Relaxed structures from a DFT study of Re on Ga's site in ZnInGaO4 (R3m)

They can include metastable forms and reference structures, such as a clean host or a free molecule. Learned potentials proposed many of the starting structures, and made any amorphous part.

A periodic cell (Ga8In9O36ReZn9, charge +1, net moment 3 μB), relaxed in DD-RSH-CAM:
63
Lattice="-4.966 -8.6013 0 4.966 -8.6013 0 -1.6553 -4.7785 8.5883" pbc="T T T"
O 1.725 -12.39 0.524
O -0.011 -15.281 0.558
O -1.653 -12.438 0.564
O -3.311 -9.571 0.573
O -0.004 -9.595 0.593
O 3.32 -9.548 0.58
O -1.685 -6.687 0.598
O 1.627 -6.706 0.564
O 0.017 -3.821 0.584
O 0.022 -17.183 2.51
Ga -0.053 -15.299 2.528
O -1.693 -14.362 2.501
O 1.568 -14.32 2.507
Ga -1.68 -12.474 2.53
Re 1.775 -12.365 2.524
O -0.011 -11.567 2.503
O -3.277 -11.473 2.525
O 3.426 -11.397 2.526
Ga -3.301 -9.562 2.525
Ga -0.003 -9.564 2.528
Ga 3.338 -9.476 2.534
O -1.649 -8.608 2.515
O 1.65 -8.61 2.511
Ga -1.656 -6.704 2.531
Ga 1.627 -6.707 2.527
O -0.008 -5.737 2.51
Ga 0.087 -3.844 2.538
O -1.65 -18.153 4.472
O -3.324 -15.3 4.475
O -0.006 -15.278 4.477
O -4.956 -12.428 4.478
O -1.639 -12.439 4.481
O 1.715 -12.398 4.509
O -3.312 -9.564 4.466
O -0.001 -9.604 4.451
O -1.681 -6.676 4.451
In 0.006 -17.194 5.518
In -1.662 -14.34 5.539
In -3.299 -11.474 5.53
In -1.655 -8.61 5.503
In 1.652 -8.608 5.522
In 0 -5.736 5.536
In 1.655 -14.344 5.562
In -0.016 -11.469 5.587
In 3.343 -11.45 5.598
O -1.655 -16.253 6.576
O -3.309 -13.38 6.598
O 0.01 -13.382 6.594
O -4.95 -10.497 6.588
O -1.669 -10.504 6.593
O 1.65 -10.509 6.587
O -0.014 -7.657 6.563
O -3.297 -7.647 6.564
O -1.65 -4.782 6.593
Zn -1.679 -16.258 8.54
Zn -3.223 -7.601 8.514
Zn -6.607 -13.372 8.582
Zn -3.313 -13.388 8.586
Zn -0.007 -13.394 8.586
Zn -4.978 -10.532 8.554
Zn -1.674 -10.511 8.582
Zn 1.625 -10.526 8.578
Zn 0.015 -7.651 8.555

A periodic cell (Ga8In9O36ReZn9, net moment 4 μB), relaxed in DD-RSH-CAM:
63
Lattice="-4.966 -8.6013 0 4.966 -8.6013 0 -1.6553 -4.7785 8.5883" pbc="T T T"
Zn 3.286 -11.486 0.041
Zn 4.955 -8.615 0.008
Zn 1.639 -2.868 0.015
O 1.569 -12.477 0.52
O -0.004 -15.302 0.579
O -1.663 -12.428 0.578
O -3.308 -9.552 0.58
O 3.293 -9.561 0.561
O 0.004 -9.528 0.553
O -1.628 -6.699 0.552
O 1.665 -6.682 0.565
O -0.008 -3.838 0.567
O -0.006 -17.221 2.518
Ga -0.007 -15.321 2.539
O 1.726 -14.53 2.52
O -1.657 -14.341 2.524
Re 1.441 -12.553 2.528
Ga -1.68 -12.422 2.534
O -3.326 -11.469 2.521
O 3.364 -11.439 2.493
O -0.125 -11.314 2.52
Ga -3.31 -9.556 2.538
Ga 3.31 -9.565 2.533
Ga 0.002 -9.481 2.541
O -1.649 -8.6 2.525
O 1.664 -8.583 2.518
Ga -1.589 -6.73 2.544
Ga 1.672 -6.682 2.535
O 0.02 -5.744 2.518
Ga -0.008 -3.824 2.534
O -1.667 -18.168 4.488
O -3.313 -15.292 4.487
O -0.001 -15.301 4.487
O 1.589 -12.47 4.523
O -4.982 -12.437 4.485
O -1.658 -12.427 4.48
O -3.31 -9.555 4.483
O 0.008 -9.531 4.509
O -1.635 -6.7 4.518
In -0.009 -17.213 5.542
In -1.66 -14.334 5.53
In -3.319 -11.473 5.522
In 3.3 -11.477 5.531
In 1.649 -8.598 5.549
In 1.645 -14.372 5.595
In -0.029 -11.458 5.578
In -1.656 -8.601 5.566
In -0.001 -5.74 5.558
O -1.667 -16.242 6.58
O -3.32 -13.376 6.585
O -0.019 -13.384 6.598
O -4.973 -10.529 6.574
O -1.672 -10.512 6.592
O 1.653 -10.525 6.592
O -3.33 -7.667 6.624
O 0.001 -7.642 6.622
O -1.672 -4.774 6.6
Zn -1.715 -16.201 8.549
Zn -4.957 -10.59 8.545
Zn -3.299 -19.112 8.584
Zn -3.312 -13.378 8.569
Zn -0.001 -13.366 8.579
Zn -1.646 -10.517 8.58
